Relaxed structures: MgBe4Au3

One point defect at a time was put into MgBe4Au3: Mg vacancy; Au vacancy; Mg-on-Au antisite. The perfect cell has 32 atoms. Its lattice was held, and the atoms relaxed.

MgBe4Au3 (R3), relaxed in PBE (VASP):
{"group": "R3", "cell": {"a": 6.445, "c": 8.848}, "sites": [["Au", "9b", 0.0963, 0.7216, 0.049], ["Be", "3a", 0, 0, 0.177], ["Be", "9b", 0.0104, 0.2146, 0.6057], ["Mg", "3a", 0, 0, 0.859]]}

A neutral Mg vacancy in MgBe4Au3 (R3), 32-atom cell, relaxed in PBE (VASP):
{"group": "R3", "cell": {"a": 12.891, "c": 8.848}, "sites": [["Au", "9b", 0.0217, 0.7101, 0.7082], ["Au", "9b", 0.0256, 0.2211, 0.7114], ["Au", "9b", 0.0268, 0.1469, 0.3968], ["Au", "9b", 0.1715, 0.0461, 0.0341], ["Be", "3a", 0, 0, 0.1999], ["Be", "9b", 0.0588, 0.3341, 0.9395], ["Be", "9b", 0.0634, 0.8436, 0.9215], ["Be", "9b", 0.1095, 0.0987, 0.6459], ["Be", "9b", 0.1691, 0.7328, 0.9307], ["Be", "9b", 0.1712, 0.8271, 0.5035], ["Mg", "9b", 0.0055, 0.5034, 0.8553]]}

A neutral Au vacancy in MgBe4Au3 (R3), 32-atom cell, relaxed in PBE (VASP) (doubtful: a reported test of magnetic order or of stability may not show what is said of it):
31
Lattice="0 7.4424 2.9495 6.4453 -3.7212 2.9495 6.4453 3.7212 -2.9495" pbc="T T T"
Mg 6.25 3.848 -1.698
Au 4.34 0.431 -0.329
Au 10.458 3.33 -0.315
Au 7.585 6.102 -0.299
Au 4.635 6.992 -0.335
Au 1.541 1.65 -0.213
Au 3.931 3.41 -0.187
Au 7.83 1.313 -0.112
Be 7.99 3.779 0.16
Be 2.271 -0.63 0.731
Be 5.927 2.519 0.69
Be 8.638 8.147 0.677
Be 4.511 9.295 0.673
Be 9.09 -0.67 0.825
Be 5.848 4.871 0.762
Be 6.382 7.733 1.183
Mg 3.024 5.509 1.339
Be 9.781 1.595 1.428
Mg 9.654 5.491 1.376
Be 3.413 1.705 1.646
Au 0.321 5.27 2.129
Au 7.76 2.869 2.395
Au 10.741 7.828 2.413
Be 7.89 0.411 2.455
Au 4.831 3.633 2.595
Be 5.74 1.363 2.766
Be 6.215 -0.622 3.636
Be 4.034 5.627 3.603
Mg 6.45 6.399 3.636
Be 8.973 4.484 3.72
Be 6.72 3.769 4.377

A neutral Mg-on-Au antisite in MgBe4Au3 (R3), 32-atom cell, relaxed in PBE (VASP):
32
Lattice="0 7.4424 2.9495 6.4453 -3.7212 2.9495 6.4453 3.7212 -2.9495" pbc="T T T"
Mg 6.508 3.665 -1.777
Au 3.776 3.382 -0.363
Au 4.798 7.152 -0.396
Au 10.768 0.554 -0.33
Au 8.034 1.523 -0.344
Au 7.524 6.091 -0.253
Be 5.576 4.817 0.253
Be 7.881 3.782 0.429
Be 5.898 2.534 0.493
Be 8.968 -0.742 0.591
Be 1.388 3.689 0.595
Be 8.988 8.052 0.557
Be 4.56 9.365 0.586
Mg 9.781 5.61 1.243
Mg 6.461 0.042 1.294
Mg 3.251 5.572 1.28
Be 3.031 1.793 1.384
Be 6.389 7.869 1.368
Be 9.761 1.871 1.51
Au 7.868 -2.185 2.33
Au 0.647 5.335 2.406
Mg 6.946 5.324 2.402
Au 3.849 -0.198 2.525
Au 7.619 2.533 2.503
Au 4.802 3.506 2.454
Au 4.346 7.909 2.56
Be 5.776 1.163 3.441
Be 9.126 4.356 3.448
Be 5.835 -1.2 3.523
Be 2.48 6.693 3.52
Be 4.436 5.611 3.591
Be 6.285 3.609 4.368
